Relaxed structures: Bi2Sb2Se3Te3

Biaxial strain was applied to Bi2Sb2Se3Te3 in the (0001) plane. Positive strain is tensile. The atoms and the rest of the lattice relaxed, so that the only stress is the imposed one.

Bi2Sb2Se3Te3 (R3m), -2% biaxial strain in the (0001) plane, relaxed in PBE+D3(BJ) (VASP):
{"group": "Cm", "cell": {"a": 7.137, "b": 4.123, "c": 19.997, "beta": 96.85}, "sites": [["Bi", "2a", 0.3001, 0.5, 0.4002], ["Bi", "2a", 0.3036, 0, 0.9111], ["Sb", "2a", 0.1959, 0, 0.5876], ["Sb", "2a", 0.1994, 0.5, 0.0982], ["Se", "2a", 0.0021, 0, 0.0065], ["Se", "2a", 0.1066, 0, 0.3197], ["Se", "2a", 0.4987, 0, 0.4959], ["Te", "2a", 0.1056, 0.5, 0.8169], ["Te", "2a", 0.3924, 0.5, 0.677], ["Te", "2a", 0.3957, 0, 0.1871]]}

Bi2Sb2Se3Te3 (R3m), -3% biaxial strain in the (0001) plane, relaxed in PBE+D3(BJ) (VASP):
{"group": "Cm", "cell": {"a": 7.065, "b": 4.081, "c": 20.204, "beta": 96.71}, "sites": [["Bi", "2a", 0.3001, 0.5, 0.4003], ["Bi", "2a", 0.3037, 0, 0.911], ["Sb", "2a", 0.1959, 0, 0.5876], ["Sb", "2a", 0.1994, 0.5, 0.098], ["Se", "2a", 0.0022, 0, 0.0065], ["Se", "2a", 0.1065, 0, 0.3197], ["Se", "2a", 0.4987, 0, 0.4961], ["Te", "2a", 0.1056, 0.5, 0.817], ["Te", "2a", 0.3923, 0.5, 0.677], ["Te", "2a", 0.3956, 0, 0.1869]]}

Bi2Sb2Se3Te3 (R3m), -3% biaxial strain in the (0001) plane, other dimensions held, relaxed in PBE+D3(BJ) (VASP):
{"group": "Cm", "cell": {"a": 7.065, "b": 4.081, "c": 19.563, "beta": 96.91}, "sites": [["Bi", "2a", 0.1966, 0.5, 0.0898], ["Bi", "2a", 0.2003, 0, 0.6012], ["Sb", "2a", 0.3001, 0, 0.9002], ["Sb", "2a", 0.3038, 0.5, 0.4115], ["Se", "2a", 0.0015, 0.5, 0.5044], ["Se", "2a", 0.3945, 0.5, 0.684], ["Se", "2a", 0.4978, 0.5, 0.9932], ["Te", "2a", 0.1032, 0.5, 0.8094], ["Te", "2a", 0.1068, 0, 0.3201], ["Te", "2a", 0.3954, 0, 0.1863]]}
